Relaxed structures: PbCdSeTe

Films of PbCdSeTe with (11-20) faces were cut to different thicknesses. Each has the bulk's composition, and bare surfaces. Indices refer to the conventional cell of the ordered crystal (R3m). The in-plane lattice was held at the bulk's, and all atoms relaxed.

PbCdSeTe (R3m), relaxed in r2SCAN (VASP):
{"group": "R3m", "cell": {"a": 4.329, "c": 21.199}, "sites": [["Cd", "3a", 0, 0, 0.5059], ["Pb", "3a", 0, 0, 0.9952], ["Se", "3a", 0, 0, 0.2418], ["Te", "3a", 0, 0, 0.7571]]}

The (11-20) surface of PbCdSeTe (R3m), 4.3 Å film, relaxed in r2SCAN (VASP):
8
Lattice="7.4969 0.0132 0 -2.5118 7.0642 0 0 0 15.1363" pbc="T T F"
Te 1.454 1.339 6.206
Pb 6.103 3.699 6.607
Se 3.813 5.521 6.568
Cd 3.605 0.071 7.581
Cd 2.349 3.603 7.555
Pb 7.359 0.167 8.529
Se 5.069 1.989 8.568
Te 0.198 4.871 8.93

The (11-20) surface of PbCdSeTe (R3m), 6.4 Å film, relaxed in r2SCAN (VASP):
12
Lattice="7.4969 0.0132 0 -2.5118 7.0642 0 0 0 17.2726" pbc="T T F"
Te 2.313 1.846 5.999
Pb 4.923 3.407 6.139
Se 3.838 5.985 6.375
Cd 1.419 6.826 6.972
Pb 0.066 0.079 8.636
Se 5.235 1.996 8.636
Cd 2.021 2.841 8.636
Te 0.097 4.96 8.636
Cd 1.419 6.826 10.301
Se 3.838 5.985 10.897
Pb 4.923 3.407 11.133
Te 2.313 1.846 11.274

The (11-20) surface of PbCdSeTe (R3m), 8.5 Å film, relaxed in r2SCAN (VASP):
16
Lattice="7.4969 0.0132 0 -2.5118 7.0642 0 0 0 19.4089" pbc="T T F"
Te 1.484 1.323 5.867
Se 3.625 5.475 6.225
Pb 6.054 3.76 6.299
Cd 3.796 0.065 7.012
Cd 2.406 3.453 7.4
Pb 7.373 0.091 8.212
Se 5.008 2.069 8.277
Te 0.204 5.023 8.53
Te 1.46 1.491 10.879
Se 3.753 5.601 11.132
Pb 6.117 3.623 11.197
Cd 1.15 6.985 12.009
Cd 2.54 3.597 12.397
Pb 7.309 0.227 13.11
Se 4.881 1.942 13.183
Te 0.228 4.855 13.542
